Relaxed structures: Mg3Au

Films of Mg3Au with (0001) faces were cut to different thicknesses. Each has the bulk's composition, and bare surfaces. The in-plane lattice was held at the bulk's, and all atoms relaxed.

Mg3Au (P63/mmc), relaxed in PBE (VASP):
{"group": "P6_3/mmc", "cell": {"a": 4.712, "c": 8.511}, "sites": [["Au", "2c", "1/3", "2/3", 0.25], ["Mg", "2b", 0, 0, 0.25], ["Mg", "4f", "1/3", "2/3", 0.5769]]}

The (0001) surface of Mg3Au (P63/mmc), 4.3 Å film, relaxed in PBE (VASP):
4
Lattice="4.7122 0 0 -2.3561 4.0809 0 0 0 15.9461" pbc="T T F"
Mg 2.356 1.36 6.564
Mg 0 0 7.973
Au 0 2.721 7.973
Mg 2.356 1.36 9.382

The (0001) surface of Mg3Au (P63/mmc), 8.5 Å film, relaxed in PBE (VASP):
8
Lattice="4.7122 0 0 -2.3561 4.0809 0 0 0 20.2018" pbc="T T F"
Mg 2.356 1.36 6.629
Au 0 2.721 7.878
Mg 0 0 8.046
Mg 2.356 1.36 9.53
Mg 0 2.721 10.672
Mg 0 0 12.156
Au 2.356 1.36 12.324
Mg 0 2.721 13.573

The (0001) surface of Mg3Au (P63/mmc), 12.8 Å film, relaxed in PBE (VASP):
12
Lattice="4.7122 0 0 -2.3561 4.0809 0 0 0 24.4575" pbc="T T F"
Mg 2.356 1.36 6.59
Au 0 2.721 7.916
Mg 0 0 7.994
Mg 2.356 1.36 9.482
Mg 0 2.721 10.739
Mg 0 0 12.229
Au 2.356 1.36 12.229
Mg 0 2.721 13.719
Mg 2.356 1.36 14.976
Mg 0 0 16.463
Au 0 2.721 16.542
Mg 2.356 1.36 17.867

The (0001) surface of Mg3Au (P63/mmc), 17.0 Å film, relaxed in PBE (VASP):
16
Lattice="4.7122 0 0 -2.3561 4.0809 0 0 0 28.7131" pbc="T T F"
Mg 2.356 1.36 6.583
Au 0 2.721 7.913
Mg 0 0 8.008
Mg 2.356 1.36 9.49
Mg 0 2.721 10.721
Mg 0 0 12.196
Au 2.356 1.36 12.251
Mg 0 2.721 13.685
Mg 2.356 1.36 15.028
Mg 0 0 16.517
Au 0 2.721 16.462
Mg 2.356 1.36 17.992
Mg 0 2.721 19.223
Mg 0 0 20.705
Au 2.356 1.36 20.8
Mg 0 2.721 22.13
